Computed properties of MgCdS10 (C2/m)

The starting structure is that of CdCrO4 (Cmcm), with Cr replaced by S and half of the Cd replaced by Mg and O replaced by S in one ordered arrangement.

We optimised the atoms and lattice with plane-wave PBE+D3(BJ) in VASP, keeping the symmetry. We then ran the hybrid PBE0@PBE (GPAW) and GLLB-SC (GPAW) on the result.

Computing times, on virtual CPUs of a shared server
Method | k-points | One run
PBE+D3(BJ) (VASP) | 5×5×4 | not given
GLLB-SC (GPAW) | 5×5×4 | 2.3 min on 2 CPUs
PBE0@PBE (GPAW) | 3×3×2 | 2.4 min on 2 CPUs
One run is the wall time to compute the 12-atom cell from scratch, at fixed geometry with those k-points, plus any analysis of its bands, orbitals and charges, which differs between methods.

A machine-learned potential finds that this structure, once disturbed, distorts and gains at least 52 meV per atom. The PBE0@PBE k-mesh misses a band edge, which was reached by a step of 0.10 eV along the PBE+D3(BJ) bands. The formation energy's elemental references include the S8 molecule. In PBE+D3(BJ), the conduction edge lies off the points of symmetry and was only roughly located, which at times puts the electron mass 10% or more off.

The crystal is monoclinic (C2/m). Its primitive cell in fractional coordinates:
a, b, c = 6.064, 6.064, 7.629 Å; α, β, γ = 103.15°, 103.15°, 83.74°
Mg 0 0 0.5
S 0.3152 0.9242 0.7951
S 0.6848 0.0758 0.2049
S 0.0758 0.6848 0.2049
S 0.9242 0.3152 0.7951
S 0.2791 0.2791 0.8776
S 0.7442 0.7442 0.56
S 0.7209 0.7209 0.1224
S 0.2558 0.2558 0.44
S 0.5875 0.5875 0.309
S 0.4125 0.4125 0.691
Cd 0 0 0

Property | Method and value
Band gap (eV) | PBE+D3(BJ) gives 0.69, PBE0@PBE gives 2.25, GLLB-SC gives 1.63
Formation energy (eV/atom) | PBE+D3(BJ) gives −0.187
Volume per atom (Å³) | PBE+D3(BJ) gives 22.13
Harmonic-mean electron mass (m_e) | PBE+D3(BJ) gives 0.690

In PBE+D3(BJ) the gap is indirect; the valence edge is mainly S p; the conduction edge is mainly S p. The machine-learned potential PET-MAD-S 1.6+D3(BJ) has no result, as it relaxes the parent to another structure.